Monoclinic Ca2SnTeO6 from first principles

Ca2SnTeO6 was derived from Ca2TiTeO6 (P-1; itself made from Ca2WVO6 by substitution) by replacing Ti by Sn.

Structure relaxed by PBE in the program VASP. Relaxed separately: the machine-learned potential SevenNet-l3i5.

Computing times, on virtual CPUs of a shared server
Method | k-points | One run
PBE (VASP) | 7×7×7 | 2.5 min on 4 CPUs
SevenNet-l3i5 | n/a | under 1 s on 1 CPU
One run is the wall time to compute the 10-atom cell from scratch, at fixed geometry with those k-points, plus any analysis of its bands, orbitals and charges, which differs between methods.

A machine-learned potential finds that this structure, once disturbed, distorts and gains at least 18 meV per atom. Spin-orbit coupling is left out of the properties listed below, though the crystal holds Te.

{"space_group": "C2/m (No. 12)", "abc_angstrom": [9.976, 5.841, 5.752], "angles": [90, 124.63, 90], "sites": [["O", "8j", 0.0704, 0.2525, 0.3263], ["O", "4i", 0.2558, 0, 0.1318], ["Ca", "4i", 0.2487, 0, 0.7194], ["Sn", "2d", 0, 0.5, 0.5], ["Te", "2a", 0, 0, 0]]}

Ca has 5 O at 2.33 to 2.44 Å; Sn has 6 O at 2.09 to 2.13 Å; Te has 6 O at 2.17 to 2.21 Å.

Property | PBE | SevenNet-l3i5
Band gap (eV) | 1.34 | n/a
Formation energy (eV/atom) | −1.979 | n/a
Volume per atom (Å³) | 13.79 | 13.73
Bulk modulus (GPa) | n/a | 134

In PBE the gap is indirect; the valence edge is mainly O p and Te s; the conduction edge is mainly Sn s, O p and Te p.

At 0 K, SevenNet-l3i5 finds it unstable, with imaginary vibration at the zone centre (down to 25i cm⁻¹).